Relaxed structures: NiSi

Films of NiSi with (001) faces were cut to different thicknesses. Each has the bulk's composition, and bare surfaces. The in-plane lattice was held at the bulk's, and all atoms relaxed.

The (001) surface of NiSi (P213), 4.5 Å film, relaxed in PBE (Quantum ESPRESSO):
8
Lattice="4.5196 0 0 0 4.5196 0 0 0 16.175" pbc="T T F"
Si 2.954 1.638 6.661
Ni 3.846 3.845 6.814
Si 1.586 3.877 7.134
Ni 0.654 1.576 7.324
Ni 2.914 0.684 8.851
Si 3.845 2.902 9.041
Ni 1.586 2.934 9.361
Si 0.694 0.622 9.514

The (001) surface of NiSi (P213), 4.5 Å film, relaxed in LDA (SIESTA):
8
Lattice="4.4376 0 0 0 4.4376 0 0 0 16.175" pbc="T T F"
Si 2.902 1.608 6.657
Ni 3.779 3.784 6.838
Si 1.556 3.8 7.155
Ni 0.638 1.549 7.353
Ni 2.857 0.669 8.822
Si 3.775 2.856 9.02
Ni 1.56 2.872 9.337
Si 0.683 0.611 9.518

The (001) surface of NiSi (P213), 6.8 Å film, relaxed in PBE (Quantum ESPRESSO):
12
Lattice="4.5196 0 0 0 4.5196 0 0 0 18.4342" pbc="T T F"
Si 3.032 1.577 6.538
Ni 3.923 3.854 6.744
Si 1.663 3.837 7.133
Ni 0.712 1.594 7.456
Ni 2.907 0.682 8.822
Si 3.816 2.909 8.834
Si 0.703 0.65 9.6
Ni 1.612 2.942 9.613
Ni 3.808 3.853 10.978
Si 2.856 1.577 11.301
Ni 0.597 1.594 11.69
Si 1.488 3.836 11.896

The (001) surface of NiSi (P213), 6.8 Å film, relaxed in LDA (SIESTA):
12
Lattice="4.4376 0 0 0 4.4376 0 0 0 18.4342" pbc="T T F"
Si 2.974 1.557 6.561
Ni 3.842 3.79 6.797
Si 1.621 3.761 7.198
Ni 0.695 1.563 7.483
Ni 2.855 0.665 8.827
Si 3.753 2.855 8.846
Si 0.684 0.636 9.588
Ni 1.582 2.884 9.607
Ni 3.743 3.782 10.951
Si 2.817 1.542 11.236
Ni 0.596 1.571 11.637
Si 1.464 3.776 11.873

The (001) surface of NiSi (P213), 9.0 Å film, relaxed in PBE (Quantum ESPRESSO):
16
Lattice="4.5196 0 0 0 4.5196 0 0 0 20.6934" pbc="T T F"
Si 3.024 1.591 6.484
Ni 3.898 3.888 6.712
Si 1.64 3.885 7.091
Ni 0.701 1.639 7.451
Ni 2.861 0.674 8.808
Si 3.758 2.929 8.778
Si 0.649 0.693 9.607
Ni 1.548 2.938 9.734
Ni 3.808 3.841 10.959
Si 2.908 1.567 11.087
Ni 0.601 1.585 11.885
Si 1.498 3.85 11.916
Ni 2.961 0.62 13.243
Si 3.9 2.894 13.602
Ni 1.638 2.891 13.981
Si 0.764 0.669 14.209

The (001) surface of NiSi (P213), 9.0 Å film, relaxed in LDA (SIESTA):
16
Lattice="4.4376 0 0 0 4.4376 0 0 0 20.6934" pbc="T T F"
Si 2.965 1.572 6.538
Ni 3.818 3.822 6.793
Si 1.598 3.797 7.192
Ni 0.682 1.599 7.508
Ni 2.819 0.665 8.842
Si 3.705 2.879 8.817
Si 0.639 0.678 9.626
Ni 1.524 2.889 9.727
Ni 3.743 3.767 10.966
Si 2.858 1.541 11.068
Ni 0.6 1.553 11.851
Si 1.487 3.777 11.877
Ni 2.901 0.62 13.186
Si 3.817 2.859 13.502
Ni 1.599 2.834 13.9
Si 0.746 0.647 14.155
